Relaxed structures: CsMg4PAs2

In CsMg4PAs2, one P atom in 4 was replaced by Sn or Te. All runs used one cell of 32 atoms, in which the atoms and the lattice relaxed.

CsMg4PAs2 (P4/mmm), relaxed in SG4 (VASP):
{"group": "P4/mmm", "cell": {"a": 4.405, "c": 10.525}, "sites": [["As", "2h", 0.5, 0.5, 0.2148], ["Cs", "1a", 0, 0, 0], ["Mg", "4i", 0, 0.5, 0.3467], ["P", "1b", 0, 0, 0.5]]}

CsMg4PAs2 (P4/mmm), relaxed in r2SCAN+rVV10 (our DFT code):
{"group": "P4/mmm", "cell": {"a": 4.417, "c": 10.609}, "sites": [["As", "2h", 0.5, 0.5, 0.2196], ["Cs", "1a", 0, 0, 0], ["Mg", "4i", 0, 0.5, 0.3471], ["P", "1b", 0, 0, 0.5]]}

Sn substituting for P in CsMg4PAs2 (P4/mmm), 1 in 4, spin-polarized, relaxed in r2SCAN (our DFT code):
{"group": "I4/mmm", "cell": {"a": 8.951, "c": 21.576}, "sites": [["As", "16m", 0.2465, 0.2465, 0.3606], ["Cs", "4d", 0, 0.5, 0.25], ["Cs", "4e", 0, 0, 0.2476], ["Mg", "16n", 0, 0.2472, 0.4244], ["Mg", "16n", 0, 0.2584, 0.0782], ["P", "2b", 0, 0, 0.5], ["P", "4c", 0, 0.5, 0], ["Sn", "2a", 0, 0, 0]]}

Sn substituting for P in CsMg4PAs2 (P4/mmm), 1 in 4, spin-polarized, relaxed in PBEsol (our DFT code):
{"group": "I4/mmm", "cell": {"a": 8.906, "c": 21.194}, "sites": [["As", "16m", 0.2463, 0.2463, 0.3567], ["Cs", "4d", 0, 0.5, 0.25], ["Cs", "4e", 0, 0, 0.247], ["Mg", "16n", 0, 0.2473, 0.4233], ["Mg", "16n", 0, 0.2585, 0.0796], ["P", "2b", 0, 0, 0.5], ["P", "4c", 0, 0.5, 0], ["Sn", "2a", 0, 0, 0]]}

Sn substituting for P in CsMg4PAs2 (P4/mmm), 1 in 4, spin-polarized, relaxed in r2SCAN+rVV10 (our DFT code):
{"group": "I4/mmm", "cell": {"a": 8.918, "c": 21.32}, "sites": [["As", "16m", 0.2464, 0.2464, 0.3588], ["Cs", "4d", 0, 0.5, 0.25], ["Cs", "4e", 0, 0, 0.2472], ["Mg", "16n", 0, 0.2473, 0.4236], ["Mg", "16n", 0, 0.2584, 0.079], ["P", "2b", 0, 0, 0.5], ["P", "4c", 0, 0.5, 0], ["Sn", "2a", 0, 0, 0]]}

Sn substituting for P in CsMg4PAs2 (P4/mmm), 1 in 4, spin-polarized, relaxed in HSE06 (our DFT code):
{"group": "I4/mmm", "cell": {"a": 8.964, "c": 21.599}, "sites": [["As", "16m", 0.2467, 0.2467, 0.3606], ["Cs", "4d", 0, 0.5, 0.25], ["Cs", "4e", 0, 0, 0.2476], ["Mg", "16n", 0, 0.2469, 0.4245], ["Mg", "16n", 0, 0.2595, 0.0778], ["P", "2b", 0, 0, 0.5], ["P", "4c", 0, 0.5, 0], ["Sn", "2a", 0, 0, 0]]}

Te substituting for P in CsMg4PAs2 (P4/mmm), 1 in 4, relaxed in r2SCAN (our DFT code):
{"group": "I4/mmm", "cell": {"a": 8.956, "c": 21.586}, "sites": [["As", "16m", 0.2467, 0.2467, 0.3608], ["Cs", "4d", 0, 0.5, 0.25], ["Cs", "4e", 0, 0, 0.25], ["Mg", "16n", 0, 0.2464, 0.425], ["Mg", "16n", 0, 0.2688, 0.0821], ["P", "2b", 0, 0, 0.5], ["P", "4c", 0, 0.5, 0], ["Te", "2a", 0, 0, 0]]}

Te substituting for P in CsMg4PAs2 (P4/mmm), 1 in 4, relaxed in PBEsol (our DFT code):
{"group": "I4/mmm", "cell": {"a": 8.914, "c": 21.188}, "sites": [["As", "16m", 0.2464, 0.2464, 0.357], ["Cs", "4d", 0, 0.5, 0.25], ["Cs", "4e", 0, 0, 0.2498], ["Mg", "16n", 0, 0.2462, 0.4241], ["Mg", "16n", 0, 0.2683, 0.0833], ["P", "2b", 0, 0, 0.5], ["P", "4c", 0, 0.5, 0], ["Te", "2a", 0, 0, 0]]}

Te substituting for P in CsMg4PAs2 (P4/mmm), 1 in 4, relaxed in SG4 (VASP):
{"group": "I4/mmm", "cell": {"a": 8.9, "c": 21.154}, "sites": [["As", "16m", 0.2464, 0.2464, 0.3566], ["Cs", "4d", 0, 0.5, 0.25], ["Cs", "4e", 0, 0, 0.2496], ["Mg", "16n", 0, 0.2461, 0.4244], ["Mg", "16n", 0, 0.2682, 0.083], ["P", "2b", 0, 0, 0.5], ["P", "4c", 0, 0.5, 0], ["Te", "2a", 0, 0, 0]]}

Te substituting for P in CsMg4PAs2 (P4/mmm), 1 in 4, relaxed in r2SCAN+rVV10 (our DFT code):
{"group": "I4/mmm", "cell": {"a": 8.921, "c": 21.337}, "sites": [["As", "16m", 0.2467, 0.2467, 0.359], ["Cs", "4d", 0, 0.5, 0.25], ["Cs", "4e", 0, 0, 0.2498], ["Mg", "16n", 0, 0.2465, 0.4243], ["Mg", "16n", 0, 0.2685, 0.0828], ["P", "2b", 0, 0, 0.5], ["P", "4c", 0, 0.5, 0], ["Te", "2a", 0, 0, 0]]}

Te substituting for P in CsMg4PAs2 (P4/mmm), 1 in 4, relaxed in HSE06 (our DFT code):
{"group": "I4/mmm", "cell": {"a": 8.961, "c": 21.652}, "sites": [["As", "16m", 0.2467, 0.2467, 0.3607], ["Cs", "4d", 0, 0.5, 0.25], ["Cs", "4e", 0, 0, 0.2502], ["Mg", "16n", 0, 0.2462, 0.425], ["Mg", "16n", 0, 0.2688, 0.082], ["P", "2b", 0, 0, 0.5], ["P", "4c", 0, 0.5, 0], ["Te", "2a", 0, 0, 0]]}
